Crystal record: CuAuGaBO4 (I-4)

This crystal was built from Ag2GaBO4 (I-4) by replacing 50% of the Ag by Cu in an ordered pattern, then replacing Ag by Au.

The geometry is from r2SCAN (our DFT code, 500 eV cutoff) under symmetry constraints. Values from the machine-learned potential MACE-MPA-0 and MS1 (VASP) follow a separate relaxation.

Computing times, on virtual CPUs of a shared AMD EPYC server
Method | k-points | One run
r2SCAN (our DFT code) | 10×10×10 | 1.9 min on 1 CPU
MS1 (VASP) | 10×10×10 | not given
r2SCAN+D4 (our DFT code) | 10×10×10 | 59 s on 1 CPU
HSE06 (our DFT code) | 10×10×10 | 57 s on 12 CPUs
MACE-MPA-0 | n/a | under 1 s on 1 CPU
One run is the wall time to compute the 8-atom cell from scratch, at fixed geometry with those k-points, plus any analysis of its bands, orbitals and charges, which differs between methods.

A machine-learned potential finds that this structure, once disturbed, distorts and gains at least 22 meV per atom. MS1 is a meta-GGA “made simple”, with one fitted parameter. The density of states is a broadened average over interpolated bands, and can be 20% or more from the value at the Fermi level itself.

Property | r2SCAN | MACE-MPA-0 | MS1
Formation energy (eV/atom) | −1.301 | −1.277 | −1.153
Volume per atom (Å³) | 10.59 | 11.01 | 10.67
Density of states at E_F (states/eV per atom) | 0.60 | n/a | 0.64
Highest phonon at Γ (cm⁻¹) | 853 | 794 | n/a

It has no band gap in r2SCAN, and the states at the Fermi level are mainly Cu d.

At 0 K, r2SCAN finds it unstable, with imaginary vibration at the zone centre (down to 85i cm⁻¹).

data_CuAuGaBO4
_symmetry_space_group_name_H-M 'I-4'
_symmetry_Int_Tables_number 82
_cell_length_a 4.743
_cell_length_b 4.743
_cell_length_c 7.528
_cell_angle_alpha 90
_cell_angle_beta 90
_cell_angle_gamma 90
loop_
_atom_site_label
_atom_site_fract_x
_atom_site_fract_y
_atom_site_fract_z
B1 0 0.5 0.25
O1 0.1485 0.2994 0.3683
Ga1 0 0 0.5
Cu1 0 0 0
Au1 0.5 0 0.25